Relaxed structures: Sc2In2S

One point defect at a time was put into Sc2In2S: In-on-Sc antisite; O interstitial. The perfect cell has 35 atoms. Its lattice was held, and the atoms relaxed.

A neutral In-on-Sc antisite in Sc2In2S (R-3m), 35-atom cell, relaxed in r2SCAN:
{"group": "R3", "cell": {"a": 9.331, "c": 31.445}, "sites": [["In", "3a", 0, 0, 0.034], ["In", "3a", 0, 0, 0.7374], ["In", "3a", 0, 0, 0.8274], ["In", "9b", 0.0231, 0.2182, 0.406], ["In", "9b", 0.0283, 0.2317, 0.4958], ["In", "9b", 0.0775, 0.722, 0.7452], ["In", "9b", 0.1584, 0.7151, 0.8306], ["S", "3a", 0, 0, 0.2847], ["S", "9b", 0.0465, 0.2333, 0.9499], ["S", "9b", 0.1415, 0.7113, 0.2849], ["Sc", "3a", 0, 0, 0.5704], ["Sc", "9b", 0.047, 0.2428, 0.6654], ["Sc", "9b", 0.05, 0.2391, 0.2376], ["Sc", "9b", 0.1414, 0.7138, 0.5687], ["Sc", "9b", 0.1425, 0.7176, 0.998]]}

A neutral In-on-Sc antisite in Sc2In2S (R-3m), 35-atom cell, relaxed in PBEsol:
{"group": "R3", "cell": {"a": 9.195, "c": 31.27}, "sites": [["In", "3a", 0, 0, 0.594], ["In", "3a", 0, 0, 0.6843], ["In", "3a", 0, 0, 0.8883], ["In", "9b", 0.0222, 0.2217, 0.2631], ["In", "9b", 0.0324, 0.233, 0.353], ["In", "9b", 0.0802, 0.7218, 0.6025], ["In", "9b", 0.1565, 0.7153, 0.6882], ["S", "3a", 0, 0, 0.1423], ["S", "9b", 0.0463, 0.2307, 0.8073], ["S", "9b", 0.1423, 0.712, 0.142], ["Sc", "3a", 0, 0, 0.4279], ["Sc", "9b", 0.0483, 0.2439, 0.5219], ["Sc", "9b", 0.049, 0.2385, 0.0954], ["Sc", "9b", 0.1413, 0.7142, 0.4262], ["Sc", "9b", 0.1413, 0.7176, 0.8549]]}

A neutral O interstitial in Sc2In2S (R-3m), 35-atom cell, relaxed in r2SCAN:
{"group": "R3", "cell": {"a": 9.331, "c": 31.445}, "sites": [["In", "3a", 0, 0, 0.1667], ["In", "3a", 0, 0, 0.2576], ["In", "9b", 0.04, 0.4193, 0.506], ["In", "9b", 0.0661, 0.2266, 0.9248], ["In", "9b", 0.1373, 0.7237, 0.2547], ["In", "9b", 0.1425, 0.6937, 0.1655], ["O", "3a", 0, 0, 0.7896], ["S", "3a", 0, 0, 0.7014], ["S", "9b", 0.0505, 0.2424, 0.379], ["S", "9b", 0.1414, 0.7182, 0.7133], ["Sc", "3a", 0, 0, 0.4243], ["Sc", "3a", 0, 0, 0.9998], ["Sc", "9b", 0.0502, 0.2482, 0.6613], ["Sc", "9b", 0.0513, 0.2402, 0.093], ["Sc", "9b", 0.1405, 0.7139, 0.9985], ["Sc", "9b", 0.1609, 0.7093, 0.4289]]}

A neutral O interstitial in Sc2In2S (R-3m), 35-atom cell, relaxed in PBEsol:
{"group": "R3", "cell": {"a": 9.195, "c": 31.27}, "sites": [["In", "3a", 0, 0, 0.3095], ["In", "3a", 0, 0, 0.4004], ["In", "9b", 0.047, 0.4283, 0.6479], ["In", "9b", 0.0638, 0.229, 0.0679], ["In", "9b", 0.1373, 0.6976, 0.3084], ["In", "9b", 0.1431, 0.7211, 0.398], ["O", "3a", 0, 0, 0.9328], ["S", "3a", 0, 0, 0.8449], ["S", "9b", 0.0495, 0.2413, 0.522], ["S", "9b", 0.1417, 0.7181, 0.8561], ["Sc", "3a", 0, 0, 0.143], ["Sc", "3a", 0, 0, 0.5675], ["Sc", "9b", 0.0498, 0.2485, 0.8049], ["Sc", "9b", 0.0514, 0.2395, 0.2355], ["Sc", "9b", 0.1403, 0.7132, 0.1418], ["Sc", "9b", 0.1603, 0.7104, 0.5704]]}
